Hf7SiC2N2 (Pmm2)

Hf7SiC2N2 was derived from Hf7TiC2N2 (Pmm2; itself made from Hf2N by substitution) by replacing Ti by Si.

How was it computed?
The geometry is from r2SCAN (VASP, 520 eV cutoff) under symmetry constraints. Single-point runs followed with the hybrid HSE06 (VASP). Values from PBEsol (VASP) and the machine-learned potential MACE-MPA-0 follow a separate relaxation.

Computing times, on virtual CPUs of a shared Intel Xeon server
Method | k-points | One run
r2SCAN (VASP) | 9×4×4 | not given
r2SCAN (GPAW) | 9×4×4 | 11 min on 8 CPUs
PBEsol (VASP) | 9×4×4 | not given
SCAN (VASP) | 9×4×4 | not given
HSE06 (VASP) | 10×4×4 | not given
MACE-MPA-0 | n/a | under 1 s on 1 CPU
One run is the wall time to compute the 12-atom cell from scratch, at fixed geometry with those k-points, plus any analysis of its bands, orbitals and charges, which differs between methods. HSE06 (VASP) takes its exact exchange from every second k-point along each axis.

A machine-learned potential finds that this structure, once disturbed, distorts and gains at least 43 meV per atom. The formation energy's elemental references include diamond-cubic C. HSE06 tends to make a metal's bands too wide and its moments too large, so a GGA is often nearer to measurement. The density of states is a broadened average over interpolated bands, and can be 20% or more from the value at the Fermi level itself. The k-mesh alone can make changes of about 3% in the density of states, so its trend here is hardly resolved.

Where are the atoms?
The crystal is orthorhombic (Pmm2). Its primitive cell in POSCAR format:
Hf7SiC2N2
1.0
3.2215 0 0
0 7.5379 0
0 0 7.6735
C N Si Hf
2 2 1 7
Direct
0 0.5 0.4881
0.5 0 0.5143
0 0 0.0197
0.5 0.5 0.0076
0.5 0.5 0.6446
0 0.7007 0.9861
0 0.2993 0.9861
0.5 0.5 0.287
0 0.2046 0.5216
0 0.7954 0.5216
0.5 0 0.2109
0.5 0 0.8126

What is known of its stability?
At 0 K, MACE-MPA-0 finds a vibration that is very soft or unstable.

What does the calculation predict?
Method | Formation energy (eV/atom) | Volume per atom (Å³) | Density of states within 0.4 eV of E_F (states/eV per atom)
r2SCAN | −0.824 | 15.53 | 0.44
HSE06 | n/a | n/a | 0.34
PBEsol | −0.807 | 15.19 | 0.48
MACE-MPA-0 | −0.790 | 15.41 | n/a

It has no band gap in r2SCAN, and the states at the Fermi level are mainly Hf d. It has none in HSE06 either.